Crystal record: LaPtCuGa (R3m)

LaPtCuGa was built from LaNiCuGa (R3m) by replacing Ni by Pt.

Method
Structure relaxed by r2SCAN in a DFT program. Relaxed separately: the hybrid HSE06.

Computing times, on virtual CPUs of a shared AMD EPYC server
Method | k-points | One run
r2SCAN | 12×12×12 | 1.8 min on 1 CPU
r2SCAN+rVV10 | 12×12×12 | 46 s on 1 CPU
HSE06 | 10×10×10 | 48 s on 8 CPUs
One run is the wall time to compute the 4-atom cell from scratch, at fixed geometry with those k-points, plus any analysis of its bands, orbitals and charges, which differs between methods.

The plasma energy is the unscreened one, from the bands' slopes on the Fermi surface, which was sampled on a fine grid of its own, and not on the k-mesh. It is not the plasmon's energy, which is shifted by transitions between bands. Among metals that have been measured, Drude fits to optical data mostly come within 10% of such values for simple and noble metals. They are up to about 40% lower for transition metals and their compounds, and lower still for strongly correlated ones. The mean over directions is a root mean square, and can be far from the value in any one direction: here the values in the basal plane and along c differ by a factor of up to 1.7. Spin-orbit coupling can matter with Pt: in tests on metals with 5d elements, it lowered the plasma energy by 5% typically and 17% at most. The resistivity is only the part that phonons cause in a perfect, ordered crystal, by the Boltzmann equation with harmonic phonons and no thermal expansion. In tests, half of 74 compounds measured 1.1 to 2 times r2SCAN's value, or 1.2 to 2.1 times PBEsol's, in part from their defects. A quarter measured more, carbides often several times as much, and a few about a third less than was computed. Spin-orbit coupling is left out, and can matter with Pt: in tests with Ta, W, Re, Ir and Pt, leaving it out put the resistivity 4 to 36% low. The mean over directions is the inverse of the mean conductivity, and is near a polycrystal's value. HSE06 tends to make a metal's bands too wide and its moments too large, so a GGA is often nearer to measurement.

Properties
Property | Method and value
Formation energy (eV/atom) | r2SCAN gives −0.740, HSE06 gives −0.791
Volume per atom (Å³) | r2SCAN gives 20.45, HSE06 gives 20.67
Resistivity from phonons at 300 K (mean over directions), in μΩ cm | r2SCAN gives 32.5
Drude plasma energy (mean over directions), in eV | r2SCAN gives 4.94

It has no band gap in r2SCAN. It has none in HSE06 either.

Stability
At 0 K, r2SCAN finds no imaginary vibration in a supercell of 256 atoms.

Structure
{"space_group": "R3m (No. 160, hexagonal axes)", "abc_angstrom": [4.342, 4.342, 15.032], "angles": [90, 90, 120], "sites": [["Pt", "3a", 0, 0, 0.7971], ["Cu", "3a", 0, 0, 0.1992], ["Ga", "3a", 0, 0, 0.4962], ["La", "3a", 0, 0, 0.0008]]}